Computed properties of TiFeIrGa (F-43m)

The starting structure is a calculated one from the Alexandria database (agm002244873).

r2SCAN: meta-GGA DFT (our DFT code), gave the structure
HSE06: hybrid DFT (our DFT code), at the r2SCAN geometry
PBEsol: plane-wave DFT (our DFT code), relaxed for itself
MACE-MPA-0: machine-learned potential, relaxed for itself

Computing times, on virtual CPUs of a shared AMD EPYC server
Method | k-points | One run
r2SCAN (our DFT code) | 10×10×10 | 30 s on 1 CPU
r2SCAN (VASP) | 10×10×10 | not given
PBEsol (our DFT code) | 10×10×10 | 20 s on 1 CPU
r2SCAN (our DFT code, second run) | 10×10×10 | 20 s on 1 CPU
HSE12s (our DFT code) | 6×6×6 | 73 s on 1 CPU
HSE06 (our DFT code) | 6×6×6 | 62 s on 1 CPU
HSE06 (VASP) | 6×6×6 | not given
MACE-MPA-0 | n/a | under 1 s on 1 CPU
PBEsol+DMFT (w2dynamics) | 10×10×10 | not given
One run is the wall time to compute the 4-atom cell from scratch, at fixed geometry with those k-points, plus any analysis of its bands, orbitals and charges, which differs between methods. DMFT's k-points and times are for primitive cells, which can have fewer atoms, and one run covers its bands and all the iterations of its loop.

The properties listed below are for a state with no moment on Fe. Spin-orbit coupling is left out of the properties listed below, though the crystal holds Ir. The Fermi velocity is from interpolated bands, which at times puts it 10 to 20% too low. The density of states is a broadened average over interpolated bands, and can be 20% or more from the value at the Fermi level itself.

The crystal is cubic (F-43m). Its primitive cell in POSCAR format:
TiFeIrGa
1.0
0 2.9779 2.9779
2.9779 0 2.9779
2.9779 2.9779 0
Ti Fe Ga Ir
1 1 1 1
Direct
0 0 0
0.75 0.75 0.75
0.5 0.5 0.5
0.25 0.25 0.25

Band gap (eV): r2SCAN gives 0.24, HSE06 gives 1.34, PBEsol gives 0.00
Formation energy (eV/atom): r2SCAN gives −0.603, PBEsol gives −0.665, MACE-MPA-0 gives −0.579
Volume per atom (Å³): r2SCAN gives 13.20, PBEsol gives 13.02, MACE-MPA-0 gives 13.59
Bulk modulus (GPa): PBEsol gives 237, MACE-MPA-0 gives 198
Density of states at E_F (states/eV per atom): PBEsol gives 0.16
Shear modulus (GPa): PBEsol gives 116, MACE-MPA-0 gives 86
Debye temperature from elasticity (K): PBEsol gives 446, MACE-MPA-0 gives 388
Highest phonon at Γ (cm⁻¹): PBEsol gives 260, MACE-MPA-0 gives 225
Mean Fermi velocity (10⁵ m/s): PBEsol gives 2.1

The hybrid HSE12s in our DFT code disagrees on the band gap, giving 1.72 eV. Dynamical mean-field theory (PBEsol+DMFT in w2dynamics; U = 6.6 eV and J = 0.82 eV on Fe d; U = 3.7 eV and J = 0.57 eV on Ti d) describes the paramagnet at 600 K. Such results depend on U and J. The paramagnet is a Fermi liquid. It has a mass enhancement of 1.4 and no large unscreened d moment.

At 0 K, PBEsol finds no imaginary vibration at the zone centre.